Relaxed structures: Ga2AlP3

Films of Ga2AlP3 with (11-20) faces were cut to different thicknesses. Each has the bulk's composition, and bare surfaces. Indices refer to the conventional cell of the ordered crystal (P3m1). On the cubic axes of the simpler crystal in which Al and Ga aren't told apart, (11-20) is of the type {110}. The in-plane lattice was held at the bulk's, and all atoms relaxed.

The (11-20) surface of Ga2AlP3 (P3m1), 3.8 Å film, relaxed in LDA (VASP):
12
Lattice="9.3722 0 0 0 6.6289 0 0 0 14.9138" pbc="T T F"
P 8.459 1.265 6.286
P 2.222 3.518 6.317
P 5.35 5.685 6.311
Ga 6.37 0.924 7.188
Al 0.123 3.113 7.224
Ga 3.25 5.382 7.197
Ga 3.25 2.068 7.716
Ga 6.37 4.238 7.726
Al 0.123 6.428 7.69
P 2.222 0.203 8.597
P 5.35 2.371 8.603
P 8.459 4.579 8.627

The (11-20) surface of Ga2AlP3 (P3m1), 5.7 Å film, relaxed in LDA (VASP):
18
Lattice="9.3722 0 0 0 6.6289 0 0 0 16.8275" pbc="T T F"
P 8.585 1.092 6.299
P 2.362 3.306 6.299
P 5.476 5.517 6.299
Al 0.116 3.151 6.848
Ga 3.244 5.358 6.847
Ga 6.36 0.942 6.856
P 2.238 0.152 8.414
Al 9.236 0.2 8.414
Ga 2.99 2.393 8.414
P 5.351 2.369 8.414
Ga 6.113 4.605 8.414
P 8.48 4.579 8.414
Ga 6.36 0.942 9.971
Al 0.116 3.151 9.98
Ga 3.244 5.358 9.98
P 8.585 1.092 10.529
P 2.362 3.306 10.529
P 5.476 5.517 10.528

The (11-20) surface of Ga2AlP3 (P3m1), 7.7 Å film, relaxed in LDA (VASP):
24
Lattice="9.3722 0 0 0 6.6289 0 0 0 18.7413" pbc="T T F"
P 8.579 1.097 6.27
P 2.369 3.306 6.294
P 5.481 5.511 6.299
Ga 6.389 0.899 6.946
Ga 3.278 5.319 6.944
Al 0.154 3.099 6.951
Al 9.282 0.121 8.282
Ga 3.048 2.317 8.31
Ga 6.168 4.526 8.318
P 2.267 0.106 8.454
P 5.388 2.316 8.457
P 8.515 4.527 8.47
P 8.515 1.213 10.272
P 2.267 3.42 10.287
P 5.388 5.631 10.284
Ga 6.168 1.212 10.423
Ga 3.048 5.631 10.431
Al 9.282 3.435 10.459
Ga 3.278 2.005 11.797
Ga 6.389 4.213 11.795
Al 0.154 6.414 11.79
P 5.481 2.197 12.443
P 2.369 6.62 12.447
P 8.579 4.411 12.472
